Relaxed structures: InAl2N3

Biaxial strain was applied to InAl2N3 in the (010) plane. Positive strain is tensile. Indices refer to the conventional cell of the ordered crystal (Cm). The atoms and the rest of the lattice relaxed, so that the only stress is the imposed one.

InAl2N3 (Cm), -2.4% biaxial strain in the (010) plane, relaxed in PBE (VASP):
{"group": "Cm", "cell": {"a": 11.77, "b": 3.314, "c": 7.559, "beta": 104.51}, "sites": [["Al", "2a", 0.1153, 0.5, 0.7196], ["Al", "2a", 0.2229, 0, 0.4556], ["Al", "2a", 0.2799, 0, 0.0479], ["Al", "2a", 0.3845, 0.5, 0.7749], ["In", "2a", 0.065, 0.5, 0.1013], ["In", "2a", 0.4405, 0.5, 0.3941], ["N", "2a", 0.1074, 0, 0.5902], ["N", "2a", 0.174, 0, 0.198], ["N", "2a", 0.2619, 0.5, 0.907], ["N", "2a", 0.3014, 0.5, 0.5286], ["N", "2a", 0.4219, 0, 0.2189], ["N", "2a", 0.4754, 0, 0.814]]}

InAl2N3 (Cm), -1.2% biaxial strain in the (010) plane, relaxed in PBE (VASP):
{"group": "Cm", "cell": {"a": 11.915, "b": 3.282, "c": 7.652, "beta": 104.51}, "sites": [["Al", "2a", 0.1152, 0.5, 0.7203], ["Al", "2a", 0.2226, 0, 0.455], ["Al", "2a", 0.2796, 0, 0.0489], ["Al", "2a", 0.3841, 0.5, 0.7747], ["In", "2a", 0.0636, 0.5, 0.1014], ["In", "2a", 0.4405, 0.5, 0.3953], ["N", "2a", 0.1072, 0, 0.5877], ["N", "2a", 0.1747, 0, 0.1988], ["N", "2a", 0.2615, 0.5, 0.9053], ["N", "2a", 0.3029, 0.5, 0.5297], ["N", "2a", 0.4213, 0, 0.2173], ["N", "2a", 0.4767, 0, 0.8155]]}

InAl2N3 (Cm), +1.2% biaxial strain in the (010) plane, relaxed in PBE (VASP):
{"group": "Cm", "cell": {"a": 12.204, "b": 3.23, "c": 7.838, "beta": 104.51}, "sites": [["Al", "2a", 0.1152, 0.5, 0.7214], ["Al", "2a", 0.2222, 0, 0.4543], ["Al", "2a", 0.2791, 0, 0.0506], ["Al", "2a", 0.3838, 0.5, 0.7742], ["In", "2a", 0.0614, 0.5, 0.1017], ["In", "2a", 0.4406, 0.5, 0.397], ["N", "2a", 0.1069, 0, 0.5839], ["N", "2a", 0.1757, 0, 0.2001], ["N", "2a", 0.2609, 0.5, 0.9028], ["N", "2a", 0.3053, 0.5, 0.5313], ["N", "2a", 0.4201, 0, 0.2147], ["N", "2a", 0.4787, 0, 0.818]]}

InAl2N3 (Cm), +2.4% biaxial strain in the (010) plane, relaxed in PBE (VASP):
{"group": "Cm", "cell": {"a": 12.349, "b": 3.209, "c": 7.93, "beta": 104.51}, "sites": [["Al", "2a", 0.1153, 0.5, 0.7218], ["Al", "2a", 0.2221, 0, 0.454], ["Al", "2a", 0.2789, 0, 0.0513], ["Al", "2a", 0.3838, 0.5, 0.7739], ["In", "2a", 0.0605, 0.5, 0.1019], ["In", "2a", 0.4407, 0.5, 0.3975], ["N", "2a", 0.1068, 0, 0.5825], ["N", "2a", 0.176, 0, 0.2005], ["N", "2a", 0.2607, 0.5, 0.9019], ["N", "2a", 0.3063, 0.5, 0.532], ["N", "2a", 0.4195, 0, 0.2137], ["N", "2a", 0.4794, 0, 0.819]]}

InAl2N3 (Cm), +2.4% biaxial strain in the (010) plane, other dimensions held, relaxed in PBE (VASP):
{"group": "Cm", "cell": {"a": 12.349, "b": 3.254, "c": 7.93, "beta": 104.51}, "sites": [["Al", "2a", 0.1153, 0.5, 0.7215], ["Al", "2a", 0.2223, 0, 0.4543], ["Al", "2a", 0.279, 0, 0.0511], ["Al", "2a", 0.3839, 0.5, 0.7737], ["In", "2a", 0.061, 0.5, 0.1022], ["In", "2a", 0.4407, 0.5, 0.3965], ["N", "2a", 0.1071, 0, 0.5836], ["N", "2a", 0.1754, 0, 0.2], ["N", "2a", 0.2609, 0.5, 0.9027], ["N", "2a", 0.3058, 0.5, 0.5312], ["N", "2a", 0.4197, 0, 0.2147], ["N", "2a", 0.4789, 0, 0.8185]]}
